Crystal record: Y3GaAl3P7 (R3m)

Y3GaAl3P7 was built from In3GaAl3N7 (R3m; itself made from InN by substitution) by replacing N by P, then replacing In by Y.

The geometry is from HSE06 (VASP, 450 eV cutoff) under symmetry constraints. Values from r2SCAN (VASP) and the machine-learned potential PET-MAD-S 1.6 follow a separate relaxation.

Computing times, on virtual CPUs of a shared AMD EPYC server
Method | k-points | One run
HSE06 (VASP) | 3×3×3 | 16 min on 16 CPUs
r2SCAN (VASP) | 8×8×8 | 4.7 min on 8 CPUs
SCAN (VASP) | 8×8×8 | 44 min on 6 CPUs
MVS (VASP) | 8×8×8 | 6.4 min on 6 CPUs
G0W0@PBEsol (VASP) | 3×3×3 | 25 min on 16 CPUs
evGW0@r2SCAN (VASP) | 3×3×3 | 48 min on 16 CPUs
PET-MAD-S 1.6 | n/a | under 1 s on 1 CPU
One run is the wall time to compute the 14-atom cell from scratch, at fixed geometry with those k-points, plus any analysis of its bands, orbitals and charges, which differs between methods. Semilocal runs correct the energies, forces and stresses of HSE06 (VASP) for a coarse k-mesh, and a single run's time leaves them out.

A machine-learned potential finds that this structure, once disturbed, distorts and gains at least 159 meV per atom. The formation energy's elemental references include orthorhombic P. The HSE06 k-mesh is coarse, which can put its gap about 0.1 eV off.

Method | Band gap (eV) | Formation energy (eV/atom) | Volume per atom (Å³) | Harmonic-mean electron mass (m_e)
HSE06 | 2.01 | −0.811 | 24.52 | n/a
r2SCAN | 1.64 | −0.834 | 24.58 | 1.451
PET-MAD-S 1.6 | n/a | −0.834 | 24.80 | n/a

In HSE06 the valence edge is mainly P p. The self-consistent evGW0@r2SCAN in the program VASP gives a band gap of 2.04 eV. mTASK in the program VASP has no result, as it failed a test of convergence.

At 0 K, PET-MAD-S 1.6 finds it unstable, with imaginary vibration at the zone centre (down to 35i cm⁻¹).

The crystal is trigonal (R3m). Its primitive cell in fractional coordinates:
a, b, c = 4.037, 4.037, 24.432 Å; α, β, γ = 90°, 94.74°, 120°
P 0.9394 0.9697 0.9091
P 0.4978 0.2489 0.7468
P 0.0553 0.5276 0.5829
P 0.6366 0.8183 0.4549
P 0.2188 0.1094 0.3282
P 0.8006 0.4003 0.2009
P 0.358 0.679 0.037
Al 0.0043 0.0022 0.0065
Al 0.7017 0.8508 0.5525
Al 0.2838 0.1419 0.4258
Ga 0.8657 0.4328 0.2985
Y 0.5727 0.2863 0.859
Y 0.1313 0.5656 0.6969
Y 0.4341 0.717 0.1512